Relaxed structures: MnRh2TeO8

One point defect at a time was put into MnRh2TeO8: Rh vacancy; Mn-on-Rh antisite; He interstitial. The perfect cell has 24 atoms. Its lattice was held, and the atoms relaxed.

A neutral Rh vacancy in MnRh2TeO8 (P2/m), 24-atom cell, spin-polarized, relaxed in r2SCAN (doubtful):
23
Lattice="-4.4237 0 -4.5664 4.531 0 -4.6031 4.4773 -6.1303 -0.0184" pbc="T T T"
O 3.678 -4.615 -8.372
O 1.282 -0.088 -7.775
O 1.404 -3.025 -7.726
Rh 2.319 -4.633 -6.886
Rh 2.319 -1.376 -6.886
O 3.235 -3.025 -6.047
O -1.236 -0.001 -6.009
O 0.96 -4.615 -5.4
O 5.437 -4.627 -5.42
O 0.975 -1.436 -5.405
Mn 4.531 -6.021 -4.603
Te 4.531 -3.149 -4.603
Te 0.054 -3.019 -4.585
Mn 4.531 -0.049 -4.603
O 3.625 -4.627 -3.786
O 3.61 -1.579 -3.797
O -0.868 -1.436 -3.765
O 1.311 -3.056 -3.18
O 1.344 -0.001 -3.16
Rh 2.265 -1.548 -2.302
O 3.22 -3.056 -1.423
O -1.174 -0.088 -1.394
O 0.921 -1.579 -0.806

A neutral Rh vacancy in MnRh2TeO8 (P2/m), 24-atom cell, spin-polarized, relaxed in PBEsol (doubtful):
23
Lattice="-4.4319 0 -4.5926 4.4824 0 -4.5743 4.4571 -6.1368 0.0091" pbc="T T T"
O 3.629 -4.645 -8.324
O 1.21 -0.159 -7.919
O 1.39 -3.027 -7.705
Rh 2.266 -4.638 -6.871
Rh 2.266 -1.405 -6.871
O 3.175 -6.135 -5.99
O 3.142 -3.027 -6.036
O 3.323 -0.159 -5.822
O 5.374 -4.664 -5.407
O 0.904 -4.645 -5.417
O 0.919 -1.411 -5.422
Mn 4.482 -6.015 -4.574
Te 4.482 -3.135 -4.574
Te 0.025 -3.003 -4.583
Mn 4.482 -0.005 -4.574
O 3.59 -4.664 -3.742
O 3.578 -1.546 -3.739
O -0.869 -1.411 -3.745
O 5.789 -6.135 -3.158
O 1.327 -3.037 -3.171
Rh 2.241 -1.538 -2.287
O 3.156 -3.037 -1.403
O 0.904 -1.546 -0.835

A neutral Mn-on-Rh antisite in MnRh2TeO8 (P2/m), 24-atom cell, spin-polarized, relaxed in r2SCAN:
24
Lattice="-4.4237 0 -4.5664 4.531 0 -4.6031 4.4773 -6.1303 -0.0184" pbc="T T T"
O 3.674 -4.604 -8.371
O 5.888 -6.056 -7.763
O 1.376 -3.061 -7.732
Rh 2.319 -4.64 -6.886
Rh 2.319 -1.475 -6.886
O 3.263 -3.061 -6.04
O -1.195 -0.007 -6.01
O 0.965 -4.604 -5.402
O 5.446 -4.582 -5.445
O 0.963 -1.542 -5.401
Mn 0.054 -6.127 -4.585
Mn 4.531 -6.12 -4.603
Te 0.054 -3.068 -4.585
Te 4.531 -3.072 -4.603
O 3.615 -4.582 -3.762
O -0.856 -1.542 -3.768
O 3.628 -1.526 -3.787
O 1.344 -3.127 -3.156
O 1.302 -0.007 -3.159
Mn 2.265 -4.665 -2.302
Rh 2.265 -1.519 -2.302
O 3.174 -6.056 -1.444
O 3.187 -3.127 -1.448
O 0.903 -1.526 -0.816

A neutral Mn-on-Rh antisite in MnRh2TeO8 (P2/m), 24-atom cell, spin-polarized, relaxed in PBEsol (doubtful):
24
Lattice="-4.4319 0 -4.5926 4.4824 0 -4.5743 4.4571 -6.1368 0.0091" pbc="T T T"
O 3.579 -4.697 -8.351
O 5.777 -6.053 -7.692
O 1.35 -3.061 -7.662
Rh 2.266 -4.665 -6.871
Rh 2.266 -1.444 -6.871
O 3.183 -3.061 -6.079
O -1.229 -0.01 -6.014
O 0.954 -4.697 -5.39
O 5.413 -4.68 -5.412
O 0.954 -1.433 -5.387
Mn 0.025 -6.124 -4.583
Te 0.025 -3.073 -4.583
Te 4.482 -3.079 -4.574
Mn 0.025 -0.003 -4.583
O 3.566 -1.451 -3.769
O -0.903 -1.433 -3.78
O 3.552 -4.68 -3.737
O 1.279 -0.01 -3.153
O 1.359 -3.144 -3.082
Mn 2.241 -4.69 -2.287
Rh 2.241 -1.509 -2.287
O 3.188 -6.053 -1.456
O 3.123 -3.144 -1.493
O 0.917 -1.451 -0.805

A neutral He interstitial in MnRh2TeO8 (P2/m), 24-atom cell, spin-polarized, relaxed in r2SCAN:
{"group": "C2/m", "cell": {"a": 8.955, "b": 12.261, "c": 6.358, "beta": 133.86}, "sites": [["He", "2b", 0, 0.5, 0], ["Mn", "4e", 0.25, 0.25, 0], ["O", "4i", 0.1953, 0, 0.6439], ["O", "4i", 0.2279, 0.5, 0.6769], ["O", "8j", 0.0571, 0.1285, 0.8348], ["O", "8j", 0.0665, 0.3747, 0.8344], ["O", "8j", 0.2215, 0.2496, 0.6749], ["Rh", "8j", 0.2496, 0.3717, 0.4992], ["Te", "4i", 0.2385, 0, 0.9908]]}

A neutral He interstitial in MnRh2TeO8 (P2/m), 24-atom cell, spin-polarized, relaxed in PBEsol (doubtful):
{"group": "C2/m", "cell": {"a": 8.914, "b": 12.274, "c": 6.382, "beta": 134.1}, "sites": [["He", "2a", 0, 0, 0], ["Mn", "4e", 0.25, 0.25, 0], ["O", "4i", 0.1928, 0.5, 0.6258], ["O", "4i", 0.2292, 0, 0.6718], ["O", "8j", 0.0545, 0.3648, 0.8351], ["O", "8j", 0.0634, 0.1304, 0.8329], ["O", "8j", 0.2231, 0.2513, 0.6756], ["Rh", "8j", 0.2492, 0.1295, 0.5005], ["Te", "4i", 0.235, 0.5, 0.9864]]}
